Relaxed structures: Al2B5N7

In Al2B5N7, one Al atom in 6 was replaced by Sn or Pb. All runs used one cell of 42 atoms, in which the atoms and the lattice relaxed.

Al2B5N7 (C2), relaxed in r2SCAN:
{"group": "C2", "cell": {"a": 8.623, "b": 3.84, "c": 6.035, "beta": 97.5}, "sites": [["Al", "4c", 0.2135, 0.9281, 0.1568], ["B", "2a", 0, 0.4089, 0], ["B", "4c", 0.0687, 0.9311, 0.7042], ["B", "4c", 0.1392, 0.4399, 0.4313], ["N", "2b", 0, 0.1796, 0.5], ["N", "4c", 0.0584, 0.6454, 0.223], ["N", "4c", 0.1251, 0.1663, 0.913], ["N", "4c", 0.2073, 0.72, 0.6184]]}

Sn substituting for Al in Al2B5N7 (C2), 1 in 6, relaxed in r2SCAN:
42
Lattice="0.8281 -3.8794 -6.0123 -4.3644 5.8263 -0.0365 4.3405 5.8084 0.0356" pbc="T T T"
N -0.224 0.545 -5.543
N 4.01 2.581 -5.46
N -0.365 4.502 -5.496
Al 2.56 -0.282 -5.058
Sn -1.775 1.674 -5.101
Al 2.541 3.587 -5.061
N 1.136 2.498 -4.667
N 1.168 -1.386 -4.648
N 1.043 6.318 -4.641
B 0.012 -0.307 -4.237
B -0.003 3.637 -4.222
B -0.084 7.499 -4.224
N 3.046 4.723 -3.709
N -1.33 6.679 -3.727
N -1.268 2.865 -3.621
B 1.671 1.707 -3.415
B -2.692 3.681 -3.408
B 1.655 5.553 -3.38
N 0.4 0.691 -3.024
N 0.413 4.575 -2.992
N 0.39 8.447 -3.001
B -0.848 1.704 -2.56
B 3.471 3.644 -2.574
B -0.883 5.597 -2.596
N 2.108 2.798 -2.291
N -2.261 4.758 -2.297
N 2.102 6.668 -2.278
B 0.818 -0.261 -1.807
B 0.849 3.612 -1.767
B 0.824 7.482 -1.771
N -0.331 2.505 -1.335
N 4.01 4.434 -1.317
N -0.341 6.373 -1.345
Al -1.747 3.57 -0.996
Al -1.726 7.506 -0.993
Al 2.624 5.539 -0.921
N -3.256 6.555 -0.656
N 1.181 4.521 -0.522
N 1.13 8.398 -0.51
B -0.031 1.62 -0.011
B 0.039 5.454 -0.025
B -0.046 9.313 -0.015

Sn substituting for Al in Al2B5N7 (C2), 1 in 6, relaxed in PBEsol:
42
Lattice="0.8218 -3.8736 -6.0018 -4.3601 5.8186 -0.0412 4.3369 5.8012 0.0386" pbc="T T T"
N -0.223 0.546 -5.532
N -0.364 4.494 -5.484
N 4.009 2.576 -5.443
Sn -1.78 1.671 -5.094
Al 2.553 -0.28 -5.044
Al 2.534 3.584 -5.047
N 1.123 2.49 -4.659
N 1.155 -1.388 -4.641
N 1.03 6.306 -4.633
B 0.009 -0.305 -4.229
B -0.003 3.63 -4.217
B -0.083 7.488 -4.218
N 3.041 4.726 -3.693
N -1.331 6.677 -3.715
N -1.27 2.867 -3.613
B 1.666 1.704 -3.405
B -2.693 3.673 -3.405
B 1.652 5.546 -3.371
N 0.396 0.691 -3.019
N 0.408 4.57 -2.987
N 0.387 8.437 -2.997
B -0.849 1.699 -2.561
B 3.467 3.638 -2.57
B -0.883 5.587 -2.597
N 2.102 2.803 -2.296
N -2.261 4.758 -2.304
N 2.097 6.667 -2.281
B 0.813 -0.264 -1.803
B 0.842 3.606 -1.764
B 0.819 7.471 -1.768
N -0.323 2.499 -1.335
N 4.013 4.423 -1.311
N -0.334 6.36 -1.343
Al -1.746 3.566 -1.001
Al -1.722 7.499 -1
Al 2.621 5.533 -0.922
N -3.256 6.547 -0.661
N 1.175 4.513 -0.525
N 1.123 8.385 -0.512
B -0.03 1.623 -0.006
B 0.039 5.454 -0.024
B -0.046 9.305 -0.016

Sn substituting for Al in Al2B5N7 (C2), 1 in 6, relaxed in r2SCAN+rVV10:
42
Lattice="0.8264 -3.8755 -6.0056 -4.3599 5.8204 -0.0371 4.3361 5.8026 0.0361" pbc="T T T"
N -0.224 0.545 -5.537
N 4.005 2.578 -5.453
N -0.366 4.497 -5.49
Al 2.557 -0.282 -5.052
Sn -1.774 1.672 -5.096
Al 2.537 3.584 -5.055
N 1.133 2.495 -4.662
N 1.166 -1.385 -4.644
N 1.04 6.311 -4.637
B 0.011 -0.307 -4.233
B -0.003 3.633 -4.218
B -0.084 7.491 -4.219
N 3.042 4.719 -3.704
N -1.329 6.672 -3.723
N -1.268 2.863 -3.617
B 1.669 1.705 -3.411
B -2.689 3.677 -3.404
B 1.653 5.547 -3.376
N 0.399 0.691 -3.021
N 0.412 4.571 -2.988
N 0.389 8.439 -2.998
B -0.847 1.702 -2.558
B 3.468 3.64 -2.571
B -0.882 5.591 -2.594
N 2.106 2.796 -2.29
N -2.259 4.753 -2.295
N 2.1 6.662 -2.276
B 0.816 -0.261 -1.805
B 0.848 3.608 -1.764
B 0.822 7.474 -1.768
N -0.329 2.503 -1.334
N 4.007 4.429 -1.315
N -0.34 6.366 -1.343
Al -1.745 3.567 -0.996
Al -1.724 7.498 -0.992
Al 2.622 5.534 -0.921
N -3.252 6.549 -0.656
N 1.181 4.516 -0.522
N 1.129 8.389 -0.509
B -0.031 1.62 -0.01
B 0.039 5.45 -0.025
B -0.046 9.305 -0.015

Sn substituting for Al in Al2B5N7 (C2), 1 in 6, relaxed in HSE06:
42
Lattice="0.8224 -3.8642 -5.9865 -4.3488 5.8054 -0.0396 4.3245 5.7871 0.0363" pbc="T T T"
N -0.229 0.548 -5.518
N -0.364 4.487 -5.473
N 3.997 2.571 -5.434
Sn -1.773 1.668 -5.079
Al 2.547 -0.279 -5.035
Al 2.529 3.575 -5.037
N 1.156 -1.382 -4.63
N 1.124 2.487 -4.649
N 1.035 6.296 -4.623
B 0.01 -0.305 -4.219
B -0.004 3.623 -4.206
B -0.084 7.471 -4.207
N 3.032 4.71 -3.688
N -1.327 6.658 -3.709
N -1.267 2.855 -3.609
B 1.662 1.7 -3.399
B -2.685 3.667 -3.395
B 1.646 5.532 -3.365
N 0.397 0.69 -3.011
N 0.407 4.56 -2.98
N 0.387 8.419 -2.99
B -0.844 1.696 -2.553
B 3.46 3.63 -2.564
B -0.879 5.575 -2.589
N 2.099 2.793 -2.288
N -2.253 4.744 -2.294
N 2.093 6.647 -2.274
B 0.814 -0.262 -1.799
B 0.842 3.598 -1.761
B 0.818 7.454 -1.765
N -0.323 2.494 -1.331
N 4 4.415 -1.309
N -0.336 6.349 -1.34
Al -1.739 3.556 -0.998
Al -1.719 7.481 -0.996
Al 2.614 5.519 -0.92
N -3.243 6.529 -0.652
N 1.172 4.505 -0.522
N 1.122 8.367 -0.51
B -0.029 1.618 -0.008
B 0.036 5.44 -0.025
B -0.047 9.283 -0.016

Pb substituting for Al in Al2B5N7 (C2), 1 in 6, spin-polarized, relaxed in r2SCAN:
42
Lattice="0.8322 -3.8938 -6.0483 -4.3946 5.854 -0.0419 4.3484 5.8195 0.0406" pbc="T T T"
B 0.751 5.438 -6.036
N -0.111 0.448 -5.606
N 4.01 2.581 -5.486
N -0.397 4.495 -5.521
Pb -1.763 1.696 -5.168
Al 2.564 -0.293 -5.086
Al 2.536 3.596 -5.087
N 1.198 -1.421 -4.66
N 1.135 2.5 -4.689
N 0.964 6.299 -4.651
B 0.031 -0.316 -4.283
B -0.032 3.657 -4.206
B -0.099 7.507 -4.247
N 3.05 4.731 -3.734
N -1.366 6.7 -3.747
N -1.266 2.938 -3.54
B 1.656 1.707 -3.438
B -2.695 3.694 -3.419
B 1.629 5.579 -3.405
N 0.384 0.698 -3.076
N 0.414 4.597 -2.992
N 0.37 8.467 -3.013
B -0.866 1.748 -2.58
B 3.477 3.65 -2.583
B -0.909 5.626 -2.598
N 2.113 2.801 -2.303
N -2.299 4.803 -2.299
N 2.091 6.695 -2.288
B 0.803 -0.225 -1.847
B 0.853 3.624 -1.774
B 0.804 7.508 -1.779
N -0.351 2.528 -1.34
N 4.01 4.437 -1.327
N -0.358 6.391 -1.346
Al -1.763 3.601 -1.007
Al -1.764 7.517 -0.995
Al 2.648 5.567 -0.937
N 1.044 0.791 -0.741
N 1.223 4.534 -0.535
N 1.113 8.429 -0.506
B -0.034 1.62 -0.038
B 0.05 5.427 -0.017

Pb substituting for Al in Al2B5N7 (C2), 1 in 6, spin-polarized, relaxed in PBEsol:
42
Lattice="0.8259 -3.8858 -6.0359 -4.3893 5.8451 -0.0476 4.3424 5.8099 0.0427" pbc="T T T"
B 0.745 5.437 -6.03
N -0.112 0.447 -5.594
N 4.005 2.577 -5.466
N -0.396 4.488 -5.509
Pb -1.764 1.695 -5.162
Al 2.555 -0.289 -5.072
Al 2.527 3.594 -5.073
N 1.183 -1.424 -4.652
N 1.119 2.494 -4.682
N 0.954 6.289 -4.644
B 0.027 -0.315 -4.272
B -0.031 3.649 -4.205
B -0.1 7.497 -4.242
N 3.042 4.733 -3.717
N -1.366 6.698 -3.735
N -1.268 2.936 -3.532
B 1.651 1.704 -3.427
B -2.699 3.684 -3.415
B 1.628 5.572 -3.396
N 0.379 0.698 -3.069
N 0.407 4.591 -2.989
N 0.365 8.456 -3.009
B -0.866 1.738 -2.58
B 3.471 3.642 -2.58
B -0.908 5.614 -2.601
N 2.105 2.804 -2.307
N -2.3 4.802 -2.309
N 2.085 6.692 -2.291
B 0.796 -0.231 -1.841
B 0.844 3.616 -1.772
B 0.798 7.495 -1.777
N -0.342 2.52 -1.34
N 4.012 4.424 -1.32
N -0.351 6.375 -1.345
Al -1.761 3.597 -1.016
Al -1.761 7.508 -1.003
Al 2.646 5.561 -0.937
N 1.037 0.787 -0.736
N 1.215 4.526 -0.54
N 1.105 8.414 -0.511
B -0.034 1.623 -0.026
B 0.049 5.429 -0.02

Pb substituting for Al in Al2B5N7 (C2), 1 in 6, spin-polarized, relaxed in r2SCAN+rVV10:
42
Lattice="0.8307 -3.8892 -6.0413 -4.3897 5.8475 -0.0425 4.3437 5.8129 0.0407" pbc="T T T"
B 0.75 5.433 -6.03
N -0.111 0.447 -5.6
N 4.005 2.578 -5.479
N -0.398 4.489 -5.515
Pb -1.762 1.694 -5.163
Al 2.561 -0.292 -5.08
Al 2.533 3.593 -5.081
N 1.196 -1.42 -4.655
N 1.132 2.497 -4.685
N 0.961 6.293 -4.647
B 0.031 -0.315 -4.278
B -0.031 3.652 -4.203
B -0.099 7.498 -4.243
N 3.045 4.726 -3.73
N -1.365 6.693 -3.743
N -1.265 2.935 -3.537
B 1.654 1.705 -3.434
B -2.693 3.689 -3.416
B 1.627 5.573 -3.4
N 0.383 0.698 -3.073
N 0.413 4.592 -2.989
N 0.369 8.458 -3.01
B -0.865 1.745 -2.578
B 3.473 3.645 -2.581
B -0.908 5.619 -2.596
N 2.111 2.798 -2.301
N -2.297 4.798 -2.297
N 2.089 6.688 -2.286
B 0.801 -0.226 -1.844
B 0.851 3.619 -1.772
B 0.803 7.5 -1.777
N -0.35 2.525 -1.339
N 4.006 4.432 -1.325
N -0.357 6.383 -1.344
Al -1.761 3.598 -1.007
Al -1.762 7.509 -0.995
Al 2.646 5.561 -0.936
N 1.043 0.79 -0.739
N 1.222 4.529 -0.535
N 1.112 8.42 -0.505
B -0.034 1.62 -0.036
B 0.05 5.423 -0.018

Pb substituting for Al in Al2B5N7 (C2), 1 in 6, spin-polarized, relaxed in HSE06:
42
Lattice="0.8264 -3.8777 -6.0256 -4.3779 5.831 -0.0444 4.3297 5.7949 0.0424" pbc="T T T"
B 0.745 5.421 -6.017
N -0.118 0.445 -5.584
N 3.992 2.57 -5.46
N -0.396 4.479 -5.5
Al 2.55 -0.29 -5.065
Pb -1.755 1.694 -5.15
Al 2.521 3.583 -5.066
N 1.121 2.488 -4.673
N 1.186 -1.418 -4.644
N 0.962 6.279 -4.637
B 0.028 -0.317 -4.265
B -0.033 3.641 -4.193
B -0.099 7.477 -4.232
N 3.034 4.714 -3.713
N -1.362 6.676 -3.73
N -1.266 2.926 -3.525
B 1.647 1.699 -3.422
B -2.69 3.676 -3.406
B 1.622 5.557 -3.39
N 0.38 0.696 -3.064
N 0.407 4.581 -2.982
N 0.365 8.435 -3.002
B -0.862 1.735 -2.573
B 3.462 3.631 -2.574
B -0.904 5.6 -2.593
N 2.101 2.791 -2.298
N -2.293 4.786 -2.298
N 2.081 6.67 -2.283
B 0.796 -0.229 -1.839
B 0.843 3.607 -1.768
B 0.797 7.476 -1.772
N -0.344 2.515 -1.336
N 3.997 4.415 -1.319
N -0.354 6.363 -1.341
Al -1.755 3.586 -1.012
Al -1.759 7.487 -0.995
Al 2.637 5.545 -0.933
N 1.036 0.782 -0.734
N 1.213 4.515 -0.535
N 1.104 8.393 -0.507
B -0.034 1.617 -0.032
B 0.046 5.41 -0.018
